Zn3Cd2HgS6 (P1)

Zn3Cd2HgS6 was modelled from ZnS (P63mc) by replacing 50% of the Zn by Hg in an ordered pattern, then replacing 66.7% of the Hg by Cd in an ordered pattern.

We optimised the atoms and lattice with plane-wave r2SCAN in VASP. We then ran the hybrid HSE06@PBE (GPAW) on the result. For comparison we relaxed it with PBE (VASP).

Computing times, on virtual CPUs of a shared server
Method | k-points | One run
r2SCAN (VASP) | 5×5×4 | not given
r2SCAN (GPAW) | 5×5×4 | 6.7 min on 8 CPUs
PBE (VASP) | 5×5×4 | not given
GLLB-SC (GPAW) | 5×5×4 | 2.2 min on 4 CPUs
HSE06@PBE (GPAW) | 3×3×2 | 2.2 min on 4 CPUs
One run is the wall time to compute the 12-atom cell from scratch, at fixed geometry with those k-points, plus any analysis of its bands, orbitals and charges, which differs between methods.

Spin-orbit coupling is left out of the properties listed below, though the crystal holds Hg. The formation energy's elemental references include the S8 molecule.

The crystal is triclinic (P1). Its primitive cell in POSCAR format:
Zn3Cd2HgS6
1.0
0.0023 -6.9039 0.0017
-5.9785 3.4539 -0.0012
-0.0003 0.0016 -6.5132
S Zn Hg Cd
6 3 1 2
Direct
0.6441 0.9773 0.6401
0.0006 0.6887 0.6036
0.356 0.3338 0.608
0.6636 0.6873 0.143
0.9795 0.3107 0.1113
0.3562 0.0018 0.1429
0.6592 0.9927 0.0004
0.6665 0.6741 0.5019
0.3413 0.0006 0.5018
0.9993 0.6746 0.9961
0.3403 0.333 0.998
0.9933 0.3255 0.5028

Zn has 4 S at 2.32 to 2.36 Å; Cd has 4 S at 2.53 to 2.57 Å; Hg has 4 S at 2.55 to 2.56 Å.

Property | r2SCAN | HSE06@PBE | PBE
Band gap (eV) | 1.65 | 2.21 | 1.13
Formation energy (eV/atom) | −0.780 | n/a | −0.623
Volume per atom (Å³) | 22.40 | n/a | 23.07
Harmonic-mean electron mass (m_e) | 0.163 | n/a | 0.127
Harmonic-mean hole mass (m_e) | 0.40 | n/a | 0.33

In r2SCAN the gap is direct in this ordered cell; the valence edge is mainly S p.

At 0 K, the machine-learned potential PET-OMat-S finds no imaginary vibration at the zone centre.